Relaxed structures: InSiTe3

In InSiTe3, one Si atom in 6 was replaced by Be, Ru or Ir. All runs used one cell of 30 atoms, in which the atoms and the lattice relaxed.

Be substituting for Si in InSiTe3 (P-31m), 1 in 6, relaxed in r2SCAN+D3(BJ) (our DFT code):
{"group": "R3m", "cell": {"a": 12.215, "c": 21.252}, "sites": [["Be", "3a", 0, 0, 0.9375], ["In", "18c", 0.0035, 0.3362, 0.6665], ["Si", "3a", 0, 0, 0.0446], ["Si", "3a", 0, 0, 0.2782], ["Si", "3a", 0, 0, 0.3872], ["Si", "3a", 0, 0, 0.6128], ["Si", "3a", 0, 0, 0.7219], ["Te", "9b", 0.1066, 0.5533, 0.0883], ["Te", "9b", 0.1073, 0.5537, 0.4239], ["Te", "9b", 0.111, 0.222, 0.0894], ["Te", "9b", 0.2199, 0.1099, 0.9156], ["Te", "9b", 0.22, 0.44, 0.2454], ["Te", "9b", 0.2201, 0.4402, 0.9104]]}

Be substituting for Si in InSiTe3 (P-31m), 1 in 6, relaxed in rVV10 (our DFT code):
{"group": "R3m", "cell": {"a": 12.428, "c": 21.178}, "sites": [["Be", "3a", 0, 0, 0.9403], ["In", "18c", 0.0056, 0.3381, 0.6663], ["Si", "3a", 0, 0, 0.0455], ["Si", "3a", 0, 0, 0.2761], ["Si", "3a", 0, 0, 0.387], ["Si", "3a", 0, 0, 0.6129], ["Si", "3a", 0, 0, 0.724], ["Te", "9b", 0.1072, 0.5536, 0.0901], ["Te", "9b", 0.1081, 0.5541, 0.4274], ["Te", "9b", 0.1109, 0.2218, 0.0929], ["Te", "9b", 0.2176, 0.1088, 0.9119], ["Te", "9b", 0.2204, 0.4409, 0.2432], ["Te", "9b", 0.2205, 0.441, 0.9067]]}

Be substituting for Si in InSiTe3 (P-31m), 1 in 6, relaxed in HSE06+D3(BJ) (our DFT code):
{"group": "R3m", "cell": {"a": 12.043, "c": 20.293}, "sites": [["Be", "3a", 0, 0, 0.9297], ["In", "18c", 0.0006, 0.3318, 0.0003], ["Si", "3a", 0, 0, 0.0426], ["Si", "3a", 0, 0, 0.2785], ["Si", "3a", 0, 0, 0.3917], ["Si", "3a", 0, 0, 0.6094], ["Si", "3a", 0, 0, 0.7226], ["Te", "9b", 0.1046, 0.5523, 0.0936], ["Te", "9b", 0.1061, 0.5531, 0.4266], ["Te", "9b", 0.1107, 0.2215, 0.0917], ["Te", "9b", 0.2189, 0.4378, 0.2416], ["Te", "9b", 0.2199, 0.4398, 0.908], ["Te", "9b", 0.2204, 0.1102, 0.913]]}

Ru substituting for Si in InSiTe3 (P-31m), 1 in 6, relaxed in r2SCAN+D3(BJ) (our DFT code):
{"group": "R3m", "cell": {"a": 12.21, "c": 21.659}, "sites": [["In", "18c", 0.0011, 0.3344, 0.004], ["Ru", "3a", 0, 0, 0.928], ["Si", "3a", 0, 0, 0.0315], ["Si", "3a", 0, 0, 0.2799], ["Si", "3a", 0, 0, 0.3864], ["Si", "3a", 0, 0, 0.6148], ["Si", "3a", 0, 0, 0.7215], ["Te", "9b", 0.1083, 0.2166, 0.0842], ["Te", "9b", 0.1083, 0.5542, 0.4241], ["Te", "9b", 0.1087, 0.5543, 0.0897], ["Te", "9b", 0.2159, 0.4317, 0.5793], ["Te", "9b", 0.2196, 0.4392, 0.9132], ["Te", "9b", 0.2197, 0.4395, 0.2474]]}

Ru substituting for Si in InSiTe3 (P-31m), 1 in 6, relaxed in rVV10 (our DFT code):
{"group": "R3m", "cell": {"a": 12.452, "c": 21.464}, "sites": [["In", "18c", 0.0016, 0.3346, 0.004], ["Ru", "3a", 0, 0, 0.9289], ["Si", "3a", 0, 0, 0.0356], ["Si", "3a", 0, 0, 0.2778], ["Si", "3a", 0, 0, 0.3868], ["Si", "3a", 0, 0, 0.6128], ["Si", "3a", 0, 0, 0.7221], ["Te", "9b", 0.1085, 0.217, 0.0883], ["Te", "9b", 0.1093, 0.5547, 0.4267], ["Te", "9b", 0.1099, 0.555, 0.0923], ["Te", "9b", 0.217, 0.434, 0.5765], ["Te", "9b", 0.2201, 0.4401, 0.9095], ["Te", "9b", 0.2201, 0.4402, 0.2439]]}

Ru substituting for Si in InSiTe3 (P-31m), 1 in 6, relaxed in HSE06+D3(BJ) (our DFT code):
{"group": "R3m", "cell": {"a": 12.014, "c": 20.683}, "sites": [["In", "18c", 0.0001, 0.332, 0.3382], ["Ru", "3a", 0, 0, 0.9229], ["Si", "3a", 0, 0, 0.031], ["Si", "3a", 0, 0, 0.2768], ["Si", "3a", 0, 0, 0.3875], ["Si", "3a", 0, 0, 0.6114], ["Si", "3a", 0, 0, 0.7222], ["Te", "9b", 0.1077, 0.5539, 0.4278], ["Te", "9b", 0.1081, 0.2161, 0.0878], ["Te", "9b", 0.1081, 0.554, 0.0938], ["Te", "9b", 0.2145, 0.429, 0.5769], ["Te", "9b", 0.2183, 0.4366, 0.9099], ["Te", "9b", 0.2184, 0.4369, 0.2436]]}

Ir substituting for Si in InSiTe3 (P-31m), 1 in 6, relaxed in r2SCAN+D3(BJ) (our DFT code):
{"group": "R3m", "cell": {"a": 12.217, "c": 21.67}, "sites": [["In", "18c", 0.0003, 0.3326, 0.3369], ["Ir", "3a", 0, 0, 0.93], ["Si", "3a", 0, 0, 0.0337], ["Si", "3a", 0, 0, 0.2798], ["Si", "3a", 0, 0, 0.3863], ["Si", "3a", 0, 0, 0.6143], ["Si", "3a", 0, 0, 0.7211], ["Te", "9b", 0.1084, 0.5542, 0.0893], ["Te", "9b", 0.1084, 0.2169, 0.0844], ["Te", "9b", 0.1087, 0.5543, 0.4238], ["Te", "9b", 0.2153, 0.4306, 0.5804], ["Te", "9b", 0.2197, 0.4393, 0.9132], ["Te", "9b", 0.2201, 0.4402, 0.2467]]}

Ir substituting for Si in InSiTe3 (P-31m), 1 in 6, relaxed in rVV10 (our DFT code):
{"group": "R3m", "cell": {"a": 12.454, "c": 21.524}, "sites": [["In", "18c", 0.0001, 0.3323, 0.3371], ["Ir", "3a", 0, 0, 0.93], ["Si", "3a", 0, 0, 0.0364], ["Si", "3a", 0, 0, 0.2782], ["Si", "3a", 0, 0, 0.3869], ["Si", "3a", 0, 0, 0.6125], ["Si", "3a", 0, 0, 0.7216], ["Te", "9b", 0.1083, 0.2167, 0.0878], ["Te", "9b", 0.1095, 0.5548, 0.092], ["Te", "9b", 0.1098, 0.5549, 0.4263], ["Te", "9b", 0.216, 0.432, 0.5776], ["Te", "9b", 0.2201, 0.4403, 0.91], ["Te", "9b", 0.2205, 0.4409, 0.2435]]}

Ir substituting for Si in InSiTe3 (P-31m), 1 in 6, relaxed in HSE06+D3(BJ) (VASP):
{"group": "R3m", "cell": {"a": 11.998, "c": 20.727}, "sites": [["In", "18c", 0.0003, 0.3321, 0.3377], ["Ir", "3a", 0, 0, 0.9255], ["Si", "3a", 0, 0, 0.0339], ["Si", "3a", 0, 0, 0.2766], ["Si", "3a", 0, 0, 0.3871], ["Si", "3a", 0, 0, 0.6112], ["Si", "3a", 0, 0, 0.7219], ["Te", "9b", 0.1077, 0.5538, 0.0932], ["Te", "9b", 0.1078, 0.5539, 0.4275], ["Te", "9b", 0.1085, 0.217, 0.0883], ["Te", "9b", 0.2136, 0.4273, 0.5777], ["Te", "9b", 0.2183, 0.4367, 0.9096], ["Te", "9b", 0.2186, 0.4372, 0.2429]]}
